TlBiTeSe (C2/m)

This crystal was derived from TlBiSSe (C2/m; itself made from TlBiSe2 by substitution) by replacing S by Te.

How was it computed?
The geometry is from PBE (VASP, 520 eV cutoff) under symmetry constraints. Single-point runs followed with the hybrid HSE06 (PySCF) and r2SCAN (GPAW). Values from the machine-learned potential MACE-MPA-0 follow a separate relaxation.

Computing times, on virtual CPUs of a shared server
Method | k-points | One run
PBE (VASP) | 6×6×4 | not given
r2SCAN (GPAW) | 6×6×4 | 15 min on 8 CPUs
HSE06 (PySCF) | 4×4×2 | not given
MACE-MPA-0 | n/a | under 1 s on 1 CPU
One run is the wall time to compute the 8-atom cell from scratch, at fixed geometry with those k-points, plus any analysis of its bands, orbitals and charges, which differs between methods.

Spin-orbit coupling is left out of the properties listed below, though the crystal holds Bi, Te and Tl.

Where are the atoms?
The crystal is monoclinic (C2/m). Its primitive cell in POSCAR format:
TlBiTeSe
1.0
7.9299 -2.2211 0.0289
7.9299 2.2211 0.0289
-1.2039 0 7.5537
Te Se Tl Bi
2 2 2 2
Direct
0.1197 0.1197 0.3735
0.8803 0.8803 0.6265
0.3999 0.3999 0.1356
0.6001 0.6001 0.8644
0.7576 0.7576 0.2232
0.2424 0.2424 0.7768
0 0 0
0.5 0.5 0.5

Tl has 3 Se at 3.31 to 3.42 and 3 Te at 3.38 to 3.44 Å.

What does the calculation predict?
Band gap (eV): PBE gives 0.39, HSE06 gives 0.70, r2SCAN gives 0.59
Formation energy (eV/atom): PBE gives −0.374, MACE-MPA-0 gives −0.399
Volume per atom (Å³): PBE gives 33.28, MACE-MPA-0 gives 33.61
Bulk modulus (GPa): MACE-MPA-0 gives 29
Harmonic-mean electron mass (m_e): PBE gives 0.109
Harmonic-mean hole mass (m_e): PBE gives 0.18

In PBE the gap is direct; the valence edge is mainly Se p and Te p.

What is known of its stability?
At 0 K, local-orbital AM05 in the program SIESTA finds no imaginary vibration at the zone centre.